NaAsSe2 (R-3m)

NaAsSe2 was modelled from AgAsSe2 (R-3m) by replacing Ag by Na.

Method
The geometry is from r2SCAN (our DFT code, 500 eV cutoff) under symmetry constraints. Single-point runs followed with the hybrid HSE03 (our DFT code). Values from PBEsol (our DFT code) follow a separate relaxation.

Computing times, on virtual CPUs of a shared Intel Xeon (Granite Rapids) server
Method | k-points | One run
r2SCAN (our DFT code) | 11×11×11 | 2.1 min on 1 CPU
r2SCAN (VASP) | 11×11×11 | not given
PBEsol (our DFT code) | 11×11×11 | 77 s on 1 CPU
r2SCAN+rVV10 (VASP) | 11×11×11 | not given
HSE03 (our DFT code) | 6×6×6 | 62 s on 4 CPUs
One run is the wall time to compute the 4-atom cell from scratch, at fixed geometry with those k-points, plus any analysis of its bands, orbitals and charges, which differs between methods.

Structure
data_NaAsSe2
_symmetry_space_group_name_H-M 'R-3m'
_symmetry_Int_Tables_number 166
_cell_length_a 3.914
_cell_length_b 3.914
_cell_length_c 20.852
_cell_angle_alpha 90
_cell_angle_beta 90
_cell_angle_gamma 120
loop_
_atom_site_label
_atom_site_fract_x
_atom_site_fract_y
_atom_site_fract_z
As1 0 0 0
Se1 0 0 0.2607
Na1 0 0 0.5

Na has 6 Se at 2.99 Å; As has 6 Se at 2.72 Å.

Properties
Property | Method and value
Band gap (eV) | r2SCAN gives 0.99, HSE03 gives 1.15, PBEsol gives 0.70
Formation energy (eV/atom) | r2SCAN gives −0.576, PBEsol gives −0.522
Volume per atom (Å³) | r2SCAN gives 23.05, PBEsol gives 22.62
Bulk modulus (GPa) | PBEsol gives 45
Harmonic-mean electron mass (m_e) | r2SCAN gives 0.167, PBEsol gives 0.142
Shear modulus (GPa) | PBEsol gives 28

In r2SCAN the gap is indirect; the valence edge is mainly Se p; the conduction edge is mainly As p and Se s.

Experiment
A sample of this composition has been made, with a cell that fits Pc (He et al., 2021).

Stability
At 0 K, PBEsol finds no imaginary vibration at the zone centre, though the machine-learned potential PET-OMat-S finds it unstable, with imaginary vibration in a supercell of 16 atoms (down to 40i cm⁻¹).